Orthorhombic KNaMn4O8 from first principles

The starting structure is that of NaCo2O4 (Pmmn), with Co replaced by Mn, and the Na on one of its sites replaced by K.

VASP relaxed the atoms and the lattice in PBE+U, with PBE PAW potentials (O, Na_pv, K_sv, Mn_pv), a 520 eV cutoff, Gaussian smearing of 0.05 eV, U = 3.9 eV on Mn d and 4×2×4 k-points along the computed cell's own vectors. r2SCAN was run once at that geometry, with no U, from the same starting spins. The spins are collinear and spin–orbit coupling is left out, so no moment has an orbital part. An atom's moment is the part within a sphere round it, so the atoms' moments needn't add up to the cell's. In a test, such moments on V to Ni lay typically 0.2 to 0.4 μB from measured ordered moments. In a test, a search of spin orders like the one below ended with antiparallel spins for three in four known antiferromagnets, and with parallel ones for seven in eight ferromagnets.

Computing times, on virtual CPUs of a shared Intel Xeon server
Method | k-points | Work | Runs | Total CPU time
PBE+U (VASP) | 4×2×4 | 1 cell of 28 atoms, relaxed | 4 | 3 h
r2SCAN (VASP) | 4×2×4 | 1 cell of 28 atoms, fixed geometry | 1 | 1.9 h
A total includes any relaxation, mostly from another method's geometry, and further runs for band edges, spin states, other properties or references, whose cells and meshes can differ.

The PBE+U formation energy is against the pure elements, each relaxed by the same method but with no U on Mn. It includes the fitted corrections of Wang et al. (2021) that the Materials Project uses: −0.687 eV for each O and −1.668 eV for each Mn. In a test on known compounds, such values lay typically 0.05 eV per atom from measured enthalpies, and over 0.18 in one case of ten. It doesn't show whether the crystal is stable against other compounds.

The crystal is orthorhombic, Pmmn (No. 59, origin choice 1), with a = 5.799 Å, b = 12.205 Å, c = 5.324 Å. These and the sites are of the conventional cell, and the computed one has 28 atoms.

Element | Site | Position | Spin moment in PBE+U (μB) | Spin moment in r2SCAN (μB)
O | 8g | 0.2486, 0.3284, 0.1753 | −0.10 | −0.04
O | 4e | 0, 0.3358, 0.6330 | −0.01 | 0.08
O | 4e | 0, 0.1604, 0.3704 | −0.02 | 0.07
Na | 2a | 0, 0, 0.6119 | 0.00 | 0.00
K | 2b | 1/2, 0, 0.0477 | 0.00 | 0.00
Mn | 4d | 1/4, 1/4, 1/2 | 3.19 | 2.98
Mn | 4e | 0, 0.2443, 0.0043 | 3.88 | 3.75

Property | Method and value
Net spin moment of the 28-atom cell | PBE+U gives 28.00 μB, r2SCAN gives 28.00 μB
Formation energy | PBE+U gives −1.983 eV/atom
Volume | PBE+U gives 13.46 Å³ per atom

In PBE+U the state given has parallel spins, and a gap at the computed k-points. Its spins started with sizes of 5 μB on Mn. The crystal was first relaxed from a start with parallel spins, and two other patterns of signs were then tried at that geometry. The first state is the one given. The nearest other had antiparallel spins that cancel, and lay 13 meV per atom of Mn above it. An order that wasn't tried may lie lower. The relaxation kept the symmetry of the atoms and their starting spins. Any distortions of under 0.02 Å were then averaged out.